Relaxed structures from a DFT study of Ga on Zr's site in ZrO2 (P21/c)

They can include metastable forms and reference structures, such as a clean host or a free molecule. Learned potentials proposed many of the starting structures, and made any amorphous part.

A periodic cell (GaO48Zr23, charge -1), relaxed in r2SCAN:
72
Lattice="6.0144 -5.2253 -5.2696 6.0144 5.2253 -5.2696 3.4302 0 10.5104" pbc="T T T"
O 8.546 0.905 -7.092
Zr 10.28 -0.234 -6.81
Zr 7.329 -2.869 -6.376
Zr 7.353 2.416 -6.369
O 9.055 -1.74 -6.062
O 10.936 1.264 -5.43
O 6.248 -1.222 -5.154
O 11.38 -1.289 -5.146
O 6.262 4.113 -5.085
O 8.016 -3.555 -4.464
O 8.106 1.733 -4.461
Zr 9.751 -2.44 -4.173
Zr 9.826 2.853 -4.169
Zr 12.053 0.208 -3.763
Zr 6.912 0.232 -3.746
O 8.625 -0.894 -3.443
O 5.416 -3.963 -2.83
O 5.349 1.336 -2.761
O 10.479 1.342 -2.78
O 5.829 -1.377 -2.523
O 10.964 -1.349 -2.526
O 5.829 3.857 -2.493
O 12.797 0.876 -1.852
O 7.704 -4.364 -1.817
O 2.54 0.879 -1.844
O 7.673 0.874 -1.824
Zr 4.257 -0.234 -1.544
Zr 9.406 -0.221 -1.541
Zr 14.57 -0.168 -1.534
Zr 6.505 -2.871 -1.148
Zr 6.482 2.392 -1.104
O 3.063 -1.727 -0.81
O 8.224 -1.743 -0.826
O 8.214 3.487 -0.806
O 4.908 1.26 -0.128
O 10.062 1.27 -0.131
O 5.398 -1.272 0.105
O 10.551 -1.262 0.103
O 7.243 -3.499 0.796
O 7.244 1.731 0.811
O 12.399 1.727 0.79
Zr 8.971 -2.395 1.084
Zr 8.963 2.849 1.104
Zr 6.05 0.218 1.508
Zr 11.203 0.228 1.516
Ga 1.006 0.15 1.646
O 2.637 -0.9 1.838
O 7.781 -0.881 1.807
O 12.909 -0.899 1.824
O 7.773 4.351 1.809
O 9.666 -3.896 2.442
O 4.485 1.335 2.498
O 9.636 1.349 2.5
O 4.968 -1.345 2.741
O 10.098 -1.344 2.731
O 10.113 3.887 2.746
O 6.821 0.898 3.419
Zr 3.399 -0.223 3.735
Zr 8.537 -0.214 3.727
Zr 5.647 2.406 4.145
Zr 5.63 -2.833 4.152
O 7.314 -1.689 4.44
O 7.383 3.513 4.444
O 9.072 -3.797 4.954
O 4.08 1.278 5.118
O 9.207 1.323 5.122
O 4.528 -1.271 5.38
O 6.415 1.744 6.048
Zr 8.162 -2.447 6.333
Zr 8.151 2.889 6.355
Zr 5.241 0.223 6.756
O 6.939 -0.903 7.066

A periodic cell (GaO48Zr23, charge +1), relaxed in r2SCAN:
72
Lattice="6.0144 -5.2253 -5.2696 6.0144 5.2253 -5.2696 3.4302 0 10.5104" pbc="T T T"
O 8.504 0.853 -7.054
Zr 10.259 -0.18 -6.797
Zr 7.363 2.408 -6.352
O 9.084 -1.798 -5.961
O 10.944 1.279 -5.379
O 6.281 -1.227 -5.184
O 11.455 -1.237 -5.137
O 6.22 4.059 -5.084
O 7.036 -3.779 -4.651
O 8.125 1.728 -4.448
Zr 9.848 2.847 -4.17
Zr 4.718 -2.376 -4.105
Zr 10.02 -2.303 -4.138
Zr 6.935 0.216 -3.758
Zr 12.128 0.277 -3.739
O 8.645 -0.978 -3.436
O 5.369 1.325 -2.752
O 10.546 1.354 -2.754
O 5.249 -3.937 -2.724
O 5.844 -1.351 -2.528
O 11.038 -1.308 -2.531
O 5.831 3.853 -2.482
O 7.694 -4.311 -1.978
O 12.933 0.95 -1.851
O 2.543 0.916 -1.811
O 7.715 0.879 -1.849
Zr 4.253 -0.214 -1.523
Zr 9.423 -0.218 -1.539
Zr 6.49 -2.863 -1.171
Zr 6.527 2.356 -1.115
O 3.079 -1.745 -0.82
O 8.219 -1.723 -0.838
O 8.209 3.52 -0.826
O 4.897 1.297 -0.108
O 10.088 1.282 -0.138
O 5.407 -1.259 0.098
O 10.557 -1.258 0.085
O 7.299 -3.532 0.717
O 7.258 1.716 0.786
O 12.439 1.72 0.793
Zr 8.97 -2.379 1.045
Zr 8.988 2.827 1.081
Zr 6.065 0.202 1.515
Zr 11.221 0.243 1.499
O 2.654 -0.86 1.785
O 7.763 -0.911 1.827
Ga 0.909 -0.123 1.787
O 7.794 4.316 1.842
O 12.885 -0.946 1.875
O 9.672 -3.866 2.441
O 4.485 1.385 2.487
O 9.645 1.358 2.491
O 4.962 -1.318 2.748
O 10.103 -1.301 2.684
O 10.136 3.885 2.744
O 6.818 0.897 3.419
Zr 3.39 -0.205 3.71
Zr 8.534 -0.193 3.73
Zr 8.564 4.953 3.71
Zr 10.819 -2.733 3.967
Zr 5.66 -2.808 4.164
Zr 5.639 2.391 4.156
O 7.357 -1.689 4.488
O 7.358 3.507 4.458
O 9.217 -3.788 5.026
O 4.066 1.271 5.102
O 9.209 1.311 5.131
O 4.54 -1.268 5.375
O 6.396 1.723 6.05
Zr 8.119 2.843 6.364
Zr 5.211 0.216 6.76
O 6.931 -0.885 7.095

A periodic cell (GaO48Zr23, atomic moments summing to 0.9 μB), relaxed in r2SCAN:
72
Lattice="6.0144 -5.2253 -5.2696 6.0144 5.2253 -5.2696 3.4302 0 10.5104" pbc="T T T"
O 8.551 0.913 -7.09
Zr 10.282 -0.23 -6.809
Zr 7.322 -2.859 -6.379
Zr 7.349 2.422 -6.369
O 9.051 -1.737 -6.057
O 10.934 1.269 -5.428
O 6.25 -1.227 -5.154
O 11.38 -1.289 -5.149
O 6.259 4.113 -5.084
O 8.023 -3.576 -4.459
O 8.11 1.732 -4.458
Zr 9.77 -2.44 -4.169
Zr 9.836 2.847 -4.17
Zr 12.052 0.205 -3.764
Zr 6.905 0.229 -3.747
O 8.618 -0.903 -3.447
O 5.416 -3.967 -2.83
O 5.346 1.335 -2.757
O 10.48 1.338 -2.78
O 5.828 -1.374 -2.526
O 10.963 -1.348 -2.531
O 5.829 3.858 -2.495
O 12.803 0.885 -1.858
O 7.706 -4.362 -1.82
O 2.544 0.888 -1.838
O 7.677 0.879 -1.826
Zr 4.264 -0.228 -1.541
Zr 9.409 -0.217 -1.54
Zr 14.572 -0.166 -1.534
Zr 6.499 -2.863 -1.15
Zr 6.477 2.394 -1.106
O 3.059 -1.719 -0.806
O 8.219 -1.738 -0.832
O 8.21 3.495 -0.81
O 4.907 1.263 -0.123
O 10.061 1.273 -0.132
O 5.401 -1.273 0.102
O 10.55 -1.263 0.101
O 7.252 -3.51 0.786
O 7.25 1.725 0.808
O 12.4 1.72 0.788
Zr 8.979 -2.399 1.082
Zr 8.97 2.843 1.105
Zr 6.05 0.215 1.508
Zr 11.198 0.225 1.515
Ga 0.989 0.134 1.654
O 2.63 -0.904 1.838
O 7.777 -0.891 1.808
O 12.904 -0.905 1.827
O 7.77 4.344 1.807
O 9.665 -3.897 2.444
O 4.486 1.333 2.501
O 9.637 1.347 2.502
O 4.967 -1.345 2.738
O 10.099 -1.343 2.731
O 10.113 3.89 2.746
O 6.826 0.903 3.419
Zr 3.409 -0.218 3.737
Zr 8.543 -0.208 3.728
Zr 5.644 2.41 4.145
Zr 5.624 -2.831 4.15
O 7.311 -1.683 4.444
O 7.377 3.521 4.446
O 9.07 -3.792 4.953
O 4.08 1.28 5.12
O 9.209 1.323 5.125
O 4.528 -1.272 5.378
O 6.418 1.737 6.05
Zr 8.159 -2.446 6.335
Zr 8.153 2.887 6.357
Zr 5.233 0.219 6.757
O 6.932 -0.909 7.07

A periodic cell (GaO48Zr23, charge -3), relaxed in r2SCAN:
72
Lattice="6.0144 -5.2253 -5.2696 6.0144 5.2253 -5.2696 3.4302 0 10.5104" pbc="T T T"
O 8.475 0.83 -7.06
Zr 10.297 -0.202 -6.824
Zr 7.327 2.421 -6.376
Zr 7.365 -2.853 -6.348
O 9.076 -1.703 -6.114
O 10.93 1.245 -5.323
O 6.171 3.853 -5.319
O 6.277 -1.255 -5.161
O 11.437 -1.265 -5.141
O 8.113 -3.379 -4.489
O 8.078 1.79 -4.433
Zr 4.755 -2.464 -4.153
Zr 9.81 -2.387 -4.206
Zr 9.849 2.844 -4.166
Zr 6.918 0.223 -3.762
Zr 12.056 0.223 -3.731
O 8.683 -0.814 -3.472
O 5.351 1.304 -2.783
O 10.472 1.365 -2.731
O 5.167 -3.768 -2.603
O 5.902 -1.327 -2.541
O 10.968 -1.323 -2.517
O 5.708 3.776 -2.466
O 2.547 0.86 -1.843
O 7.666 0.874 -1.813
O 12.8 0.868 -1.827
O 7.704 -4.334 -1.714
Zr 4.269 -0.244 -1.56
Zr 14.591 -0.202 -1.551
Zr 9.394 -0.212 -1.535
Zr 6.476 -2.868 -1.119
Zr 6.464 2.395 -1.123
O 3.079 -1.75 -0.835
O 8.223 -1.729 -0.828
O 8.225 3.468 -0.842
O 4.909 1.261 -0.139
O 10.059 1.276 -0.121
O 5.406 -1.262 0.09
O 10.542 -1.255 0.107
O 7.232 1.757 0.824
O 12.379 1.764 0.815
O 7.221 -3.451 0.857
Zr 8.979 -2.396 1.083
Zr 8.972 2.848 1.073
Zr 6.055 0.22 1.515
Zr 11.21 0.234 1.526
Ga 1.065 0.189 1.561
O 2.81 -0.85 1.835
O 7.809 -0.847 1.781
O 12.924 -0.849 1.763
O 7.795 4.367 1.791
O 9.679 -3.899 2.433
O 4.502 1.357 2.498
O 9.608 1.367 2.493
O 10.102 -1.351 2.723
O 5.089 -1.349 2.74
O 10.165 3.894 2.659
O 6.827 0.893 3.429
Zr 3.383 -0.209 3.706
Zr 8.546 -0.23 3.724
Zr 5.634 2.411 4.142
Zr 5.644 -2.824 4.157
O 7.339 -1.699 4.438
O 7.273 3.554 4.432
O 9.077 -3.829 4.95
O 9.198 1.235 5.123
O 4.081 1.29 5.129
O 4.532 -1.256 5.342
O 6.413 1.746 6.049
Zr 8.14 2.879 6.332
Zr 5.24 0.215 6.749
O 6.972 -0.886 7.041

A periodic cell (GaO48Zr23, charge -2, atomic moments summing to 0.8 μB), relaxed in r2SCAN:
72
Lattice="6.0144 -5.2253 -5.2696 6.0144 5.2253 -5.2696 3.4302 0 10.5104" pbc="T T T"
O 8.511 0.876 -7.071
Zr 10.292 -0.215 -6.827
Zr 7.34 -2.863 -6.361
Zr 7.341 2.431 -6.359
O 9.062 -1.745 -6.083
O 10.92 1.265 -5.382
O 6.263 -1.237 -5.162
O 11.399 -1.277 -5.15
O 6.265 4.036 -5.149
O 8.037 -3.519 -4.46
O 8.089 1.765 -4.444
Zr 9.763 -2.424 -4.19
Zr 9.836 2.849 -4.17
Zr 6.91 0.231 -3.752
Zr 12.051 0.215 -3.755
O 8.651 -0.856 -3.463
O 5.364 -3.912 -2.772
O 5.36 1.352 -2.768
O 10.477 1.354 -2.756
O 5.875 -1.342 -2.537
O 10.967 -1.338 -2.524
O 5.851 3.887 -2.527
O 7.702 -4.349 -1.817
O 2.536 0.863 -1.835
O 7.668 0.88 -1.817
O 12.806 0.878 -1.843
Zr 4.265 -0.236 -1.55
Zr 9.396 -0.215 -1.541
Zr 14.585 -0.18 -1.539
Zr 6.486 -2.87 -1.142
Zr 6.47 2.416 -1.121
O 3.083 -1.748 -0.831
O 8.221 -1.732 -0.832
O 8.227 3.491 -0.825
O 4.904 1.266 -0.133
O 10.062 1.275 -0.126
O 5.403 -1.262 0.103
O 10.55 -1.256 0.104
O 7.239 -3.487 0.803
O 7.237 1.752 0.807
O 12.389 1.753 0.804
Zr 8.973 -2.391 1.076
Zr 8.969 2.855 1.09
Zr 6.057 0.23 1.503
Zr 11.207 0.235 1.528
Ga 1.034 0.157 1.643
O 2.683 -0.868 1.817
O 7.789 -0.867 1.795
O 12.926 -0.865 1.794
O 7.782 4.359 1.801
O 9.665 -3.888 2.443
O 4.492 1.344 2.495
O 9.618 1.365 2.498
O 4.997 -1.341 2.741
O 10.1 -1.343 2.725
O 10.134 3.898 2.715
O 6.822 0.897 3.423
Zr 3.401 -0.213 3.716
Zr 8.545 -0.216 3.724
Zr 5.647 2.415 4.144
Zr 5.637 -2.828 4.155
O 7.331 -1.696 4.435
O 7.359 3.523 4.435
O 9.088 -3.835 4.987
O 4.076 1.285 5.115
O 9.2 1.29 5.124
O 4.536 -1.258 5.367
O 6.408 1.761 6.054
Zr 8.172 -2.446 6.346
Zr 8.161 2.895 6.346
Zr 5.245 0.228 6.757
O 6.96 -0.878 7.05

A periodic cell (GaO48Zr23, charge +1), relaxed in r2SCAN:
72
Lattice="6.0144 -5.2253 -5.2696 6.0144 5.2253 -5.2696 3.4302 0 10.5104" pbc="T T T"
O 8.538 0.88 -7.1
Zr 10.229 -0.252 -6.775
Zr 7.337 2.398 -6.383
O 9.003 -1.838 -5.943
O 10.909 1.283 -5.419
O 6.285 -1.271 -5.175
O 11.372 -1.27 -5.142
O 6.23 3.996 -5.123
O 8.099 1.713 -4.494
Zr 9.771 2.854 -4.171
Zr 9.88 -2.373 -4.087
Zr 6.913 0.226 -3.757
Zr 12.085 0.238 -3.779
O 7.946 -3.608 -3.616
O 8.644 -0.879 -3.436
O 5.439 -4.015 -2.756
O 5.334 1.328 -2.755
O 10.523 1.358 -2.787
O 5.8 -1.352 -2.552
O 10.978 -1.331 -2.529
O 5.819 3.871 -2.506
O 7.995 -3.935 -2.14
O 7.704 0.957 -1.883
O 12.903 0.98 -1.942
O 2.49 0.889 -1.786
Zr 4.213 -0.211 -1.545
Zr 9.392 -0.19 -1.545
Zr 14.573 -0.195 -1.545
Zr 6.416 -2.793 -1.159
Zr 6.484 2.391 -1.119
O 3.032 -1.719 -0.799
O 8.128 -1.611 -0.791
O 8.146 3.628 -0.776
O 10.094 1.291 -0.153
O 4.892 1.277 -0.118
O 5.375 -1.284 0.088
O 10.524 -1.272 0.082
O 7.342 -3.668 0.544
O 12.483 1.642 0.736
O 7.283 1.689 0.746
Zr 8.949 -2.398 1.006
Zr 8.962 2.855 1.089
Ga 0.793 -0.037 1.547
Zr 6.082 0.213 1.485
Zr 11.215 0.226 1.488
O 7.721 -0.985 1.849
O 12.866 -0.974 1.895
O 2.524 -0.909 1.873
O 7.741 4.291 1.862
O 9.632 -3.882 2.416
O 4.562 1.342 2.487
O 9.648 1.338 2.472
O 4.941 -1.329 2.731
O 10.081 -1.335 2.679
O 10.099 3.893 2.735
O 6.862 0.918 3.387
Zr 3.439 -0.246 3.688
Zr 8.522 -0.212 3.717
Zr 10.699 -2.778 3.999
Zr 5.653 -2.833 4.14
Zr 5.657 2.395 4.143
O 7.354 -1.705 4.487
O 7.33 3.565 4.488
O 9.329 -3.9 5.077
O 4.082 1.261 5.083
O 9.196 1.283 5.118
O 4.536 -1.284 5.362
O 6.403 1.699 6.039
Zr 8.174 -2.448 6.34
Zr 8.101 2.835 6.358
Zr 5.211 0.198 6.756
O 6.905 -0.936 7.083

A periodic cell (GaO48Zr23, charge -2, atomic moments summing to 0.8 μB), relaxed in r2SCAN:
72
Lattice="6.0144 -5.2253 -5.2696 6.0144 5.2253 -5.2696 3.4302 0 10.5104" pbc="T T T"
O 8.503 0.855 -7.076
Zr 10.284 -0.226 -6.833
Zr 7.336 -2.874 -6.356
Zr 7.32 2.425 -6.366
O 9.06 -1.751 -6.097
O 10.917 1.253 -5.38
O 6.257 -1.259 -5.165
O 11.399 -1.282 -5.158
O 6.23 3.947 -5.221
O 8.042 -3.491 -4.453
O 8.077 1.758 -4.449
Zr 9.77 -2.421 -4.198
Zr 9.819 2.842 -4.177
Zr 6.902 0.217 -3.76
Zr 12.047 0.21 -3.756
O 8.649 -0.854 -3.471
O 5.346 1.337 -2.776
O 10.469 1.347 -2.76
O 5.347 -3.9 -2.749
O 5.866 -1.347 -2.54
O 10.956 -1.346 -2.532
O 5.824 3.866 -2.53
O 7.7 -4.35 -1.792
O 2.527 0.851 -1.838
O 7.658 0.87 -1.823
O 12.799 0.863 -1.845
Zr 4.254 -0.243 -1.557
Zr 9.387 -0.222 -1.546
Zr 14.581 -0.204 -1.548
Zr 6.475 -2.868 -1.134
Zr 6.464 2.405 -1.133
O 3.076 -1.762 -0.842
O 8.213 -1.739 -0.834
O 8.223 3.475 -0.839
O 4.899 1.258 -0.141
O 10.055 1.265 -0.131
O 5.394 -1.272 0.093
O 10.539 -1.266 0.1
O 7.226 -3.484 0.814
O 7.228 1.744 0.802
O 12.379 1.745 0.802
Zr 8.968 -2.402 1.076
Zr 8.963 2.843 1.076
Zr 6.051 0.219 1.498
Zr 11.203 0.222 1.523
Ga 1.044 0.203 1.67
O 2.692 -0.866 1.813
O 7.786 -0.871 1.785
O 12.921 -0.874 1.781
O 7.778 4.35 1.79
O 9.657 -3.901 2.446
O 4.487 1.338 2.49
O 9.612 1.354 2.493
O 5.003 -1.354 2.73
O 10.094 -1.358 2.723
O 10.133 3.886 2.683
O 6.811 0.882 3.419
Zr 3.397 -0.226 3.71
Zr 8.535 -0.231 3.717
Zr 5.631 -2.842 4.145
Zr 5.633 2.404 4.14
O 7.33 -1.718 4.426
O 7.32 3.522 4.426
O 9.092 -3.87 4.998
O 4.065 1.274 5.117
O 9.19 1.255 5.117
O 4.532 -1.267 5.349
O 6.402 1.745 6.046
Zr 8.163 -2.46 6.341
Zr 8.152 2.882 6.329
Zr 5.233 0.215 6.75
O 6.953 -0.889 7.041

A periodic cell (GaO96Zr47, charge -1), relaxed in r2SCAN:
144
Lattice="-4.2916 10.4506 -5.2504 -4.2916 -10.4506 -5.2504 -6.8758 0 10.5295" pbc="T T T"
Ga -7.571 0.151 -8.854
O -9.171 1.269 -8.068
O -8.758 -1.365 -7.74
O -6.925 -4.341 -7.066
O -6.906 0.854 -7.046
Zr -10.315 -0.217 -6.795
Zr -8.088 2.366 -6.389
Zr -8.108 -2.827 -6.347
O -6.371 3.486 -6.071
O -6.375 -1.747 -6.042
O -4.674 -9.037 -5.528
O -4.539 -3.947 -5.363
O -9.679 1.279 -5.389
O -4.531 1.278 -5.365
O -4.527 6.531 -5.368
O -9.203 -1.263 -5.122
O -7.358 -3.484 -4.412
O -7.359 1.742 -4.433
O -7.344 6.978 -4.421
Zr -5.587 -7.67 -4.16
Zr -10.775 -2.397 -4.143
Zr -5.626 -2.394 -4.135
Zr -5.632 2.835 -4.148
Zr -5.584 8.109 -4.136
Zr -8.526 -5.016 -3.713
Zr -3.399 -5.005 -3.728
Zr -8.543 0.225 -3.722
Zr -3.391 0.223 -3.725
Zr -8.538 5.458 -3.725
Zr -3.391 5.457 -3.726
O -6.804 -6.106 -3.431
O -11.959 -0.882 -3.43
O -6.813 -0.867 -3.43
O -6.814 4.356 -3.438
O -10.115 -3.883 -2.726
O -4.959 -3.884 -2.729
O -10.118 1.348 -2.738
O -4.981 1.347 -2.741
O -4.966 6.568 -2.737
O -4.481 -6.59 -2.51
O -9.634 -1.346 -2.496
O -4.483 -1.343 -2.497
O -9.639 3.884 -2.492
O -4.488 3.887 -2.509
O -7.788 -4.358 -1.789
O -2.635 -4.352 -1.801
O -12.933 0.871 -1.816
O -7.798 0.874 -1.794
O -2.665 0.873 -1.815
O -7.791 6.096 -1.798
Zr -6.049 -5.45 -1.522
Zr -11.214 -0.22 -1.511
Zr -6.062 -0.215 -1.513
Zr -6.057 5.011 -1.518
Zr -8.977 -2.834 -1.084
Zr -3.798 -2.824 -1.081
Zr -8.985 2.399 -1.082
Zr -3.824 2.402 -1.095
Zr -8.971 7.617 -1.084
O -7.245 -6.957 -0.803
O -12.387 -1.74 -0.795
O -7.243 -1.742 -0.804
O -2.06 -1.731 -0.805
O -7.252 3.491 -0.804
O -2.13 3.529 -0.808
O -7.235 8.712 -0.81
O -10.549 -3.961 -0.098
O -5.387 -3.949 -0.105
O -10.556 1.262 -0.1
O -5.407 1.272 -0.108
O -10.554 6.488 -0.095
O -5.39 6.492 -0.108
O -10.067 -6.491 0.129
O -4.909 -6.486 0.119
O -10.064 -1.268 0.136
O -4.914 -1.264 0.127
O -10.096 3.939 0.143
O -4.926 3.96 0.126
O -8.208 -8.711 0.815
O -13.374 -3.482 0.837
O -8.222 -3.487 0.838
O -13.462 1.664 0.848
O -8.225 1.741 0.832
O -3.079 1.741 0.82
O -8.222 6.958 0.83
Zr -6.48 -7.609 1.104
Zr -11.656 -2.374 1.135
Zr -6.488 -2.396 1.116
Zr -11.726 2.781 1.126
Zr -6.495 2.836 1.112
Zr -9.414 -5.009 1.548
Zr -9.409 0.219 1.541
Zr -4.251 0.227 1.534
Zr -9.426 5.437 1.541
O -7.679 -6.104 1.834
O -7.672 -0.87 1.822
O -2.535 -0.882 1.825
O -12.841 4.348 1.843
O -7.685 4.356 1.824
O -12.829 -0.89 1.859
O -10.98 -3.878 2.538
O -5.83 -3.881 2.527
O -10.979 1.337 2.534
O -5.827 1.346 2.518
O -10.987 6.576 2.534
O -10.511 -6.574 2.759
O -10.488 -1.344 2.768
O -5.347 -1.345 2.757
O -10.517 3.877 2.767
O -5.352 3.881 2.75
O -10.493 9.113 2.774
O -3.48 0.887 3.439
O -8.657 -4.362 3.471
O -8.652 0.876 3.462
O -8.662 6.109 3.46
Zr -6.921 -0.22 3.741
Zr -6.926 5.016 3.741
Zr -6.931 -5.462 3.759
Zr -12.078 -5.447 3.759
Zr -12.072 -0.226 3.76
Zr -12.07 5.017 3.757
Zr -9.867 -8.099 4.183
Zr -9.838 -2.833 4.176
Zr -9.84 2.399 4.169
Zr -4.677 2.394 4.154
Zr -9.834 7.648 4.182
O -8.106 3.489 4.447
O -8.129 -6.978 4.478
O -8.104 -1.741 4.455
O -6.249 1.268 5.133
O -10.93 -6.467 5.39
O -10.924 -1.271 5.402
O -5.778 -1.273 5.385
O -10.931 3.975 5.393
O -10.905 9.33 5.461
O -9.084 -3.484 6.097
O -9.083 1.747 6.089
Zr -7.358 -2.383 6.385
Zr -7.347 2.834 6.367
Zr -5.101 0.22 6.778
O -8.535 -0.863 7.081
O -8.538 4.354 7.08
O -6.67 1.331 7.733
Zr -7.77 -0.177 9.027

A periodic cell (GaO96Zr47, charge +1), relaxed in r2SCAN:
144
Lattice="-4.2916 10.4506 -5.2504 -4.2916 -10.4506 -5.2504 -6.8758 0 10.5295" pbc="T T T"
Ga -7.674 -0.146 -8.717
O -8.767 -1.378 -7.732
O -6.928 0.883 -7.185
O -6.933 -4.357 -7.051
Zr -10.36 -0.19 -6.765
Zr -8.117 2.349 -6.384
Zr -8.113 -2.856 -6.32
O -6.393 -1.721 -6.06
O -6.384 3.47 -6.059
O -4.51 -9.038 -5.452
O -4.535 -3.949 -5.365
O -4.531 1.259 -5.37
O -4.534 6.498 -5.36
O -9.69 1.266 -5.336
O -9.2 -1.27 -5.125
O -7.332 1.692 -4.47
O -7.348 -3.497 -4.418
O -7.358 6.939 -4.442
Zr -5.604 -7.619 -4.082
Zr -10.767 -2.381 -4.135
Zr -5.619 -2.397 -4.141
Zr -5.631 2.818 -4.148
Zr -5.641 8.056 -4.139
Zr -8.541 -5.014 -3.709
Zr -3.385 -5.026 -3.735
Zr -8.535 0.208 -3.718
Zr -3.384 0.206 -3.723
Zr -8.541 5.429 -3.715
Zr -3.402 5.438 -3.722
O -6.81 -6.113 -3.416
O -11.96 -0.863 -3.418
O -6.803 -0.885 -3.424
O -6.818 4.327 -3.427
O -5.062 -9.143 -2.703
O -10.11 -3.879 -2.725
O -4.953 -3.897 -2.738
O -10.107 1.338 -2.718
O -4.934 1.33 -2.733
O -4.973 6.561 -2.727
O -4.474 -6.582 -2.501
O -4.468 -1.357 -2.504
O -9.633 -1.342 -2.493
O -9.649 3.872 -2.483
O -4.478 3.873 -2.502
O -7.788 -4.359 -1.788
O -2.622 -4.371 -1.823
O -12.936 0.907 -1.785
O -7.771 0.873 -1.802
O -2.581 0.879 -1.801
O -7.789 6.087 -1.795
Zr -6.059 -5.453 -1.504
Zr -11.215 -0.216 -1.506
Zr -6.04 -0.227 -1.513
Zr -6.053 4.997 -1.515
Zr -3.826 -2.857 -1.101
Zr -8.966 -2.827 -1.09
Zr -8.951 2.377 -1.101
Zr -3.795 2.392 -1.085
Zr -8.96 7.619 -1.096
O -7.25 -6.965 -0.789
O -2.08 -1.775 -0.828
O -12.396 -1.739 -0.797
O -7.234 -1.74 -0.801
O -7.239 3.476 -0.805
O -2.073 3.486 -0.787
O -7.241 8.705 -0.799
O -12.392 3.426 -0.685
O -5.398 -3.964 -0.104
O -10.544 -3.948 -0.1
O -10.578 1.291 -0.082
O -5.383 1.266 -0.108
O -10.54 6.488 -0.098
O -5.396 6.484 -0.094
O -10.07 -6.485 0.121
O -4.914 -6.502 0.128
O -10.064 -1.256 0.13
O -4.901 -1.277 0.12
O -10.031 3.979 0.15
O -4.905 3.95 0.126
O -14.432 1.418 0.653
O -8.228 -8.71 0.836
O -8.211 -3.484 0.836
O -8.237 1.749 0.835
O -3.042 1.722 0.827
O -8.214 6.992 0.837
O -13.383 -3.476 0.856
Zr -6.481 -7.629 1.115
Zr -11.644 -2.385 1.12
Zr -6.477 -2.397 1.113
Zr -6.482 2.829 1.112
Zr -11.466 2.907 1.16
Zr -9.401 -4.986 1.524
Zr -9.399 0.208 1.543
Zr -4.25 0.218 1.533
Zr -9.362 5.492 1.558
O -12.807 -0.86 1.814
O -7.673 -0.873 1.819
O -2.544 -0.907 1.836
O -7.657 4.367 1.824
O -7.704 -6.138 1.868
O -12.852 4.22 1.862
O -10.971 -3.873 2.532
O -5.839 -3.903 2.528
O -5.837 1.341 2.515
O -10.99 1.375 2.526
O -10.979 6.56 2.536
O -10.508 -6.536 2.713
O -5.352 -1.356 2.751
O -10.511 -1.329 2.766
O -10.455 3.906 2.762
O -5.342 3.879 2.75
O -10.488 9.096 2.77
O -8.659 -4.378 3.471
O -8.665 0.86 3.463
O -3.527 0.858 3.466
O -8.639 6.121 3.471
Zr -6.924 -5.441 3.741
Zr -12.079 -0.216 3.75
Zr -6.919 -0.224 3.74
Zr -6.904 5.017 3.742
Zr -12.089 -5.435 3.762
Zr -12.079 4.992 3.77
Zr -9.812 -7.969 4.01
Zr -9.839 -2.831 4.171
Zr -9.83 2.386 4.183
Zr -4.687 2.394 4.159
Zr -9.831 7.626 4.196
O -8.106 3.49 4.444
O -8.104 -1.752 4.452
O -6.259 1.268 5.136
O -10.907 -6.473 5.364
O -10.919 -1.278 5.397
O -5.777 -1.272 5.381
O -10.931 3.951 5.391
O -10.974 9.266 5.448
O -9.061 -3.529 6.08
O -9.08 1.725 6.08
Zr -7.366 2.838 6.343
Zr -7.34 -2.415 6.363
Zr -5.108 0.211 6.773
O -8.533 -0.908 7.095
O -8.547 4.346 7.09
O -6.676 1.354 7.741
Zr -7.777 -0.287 8.987
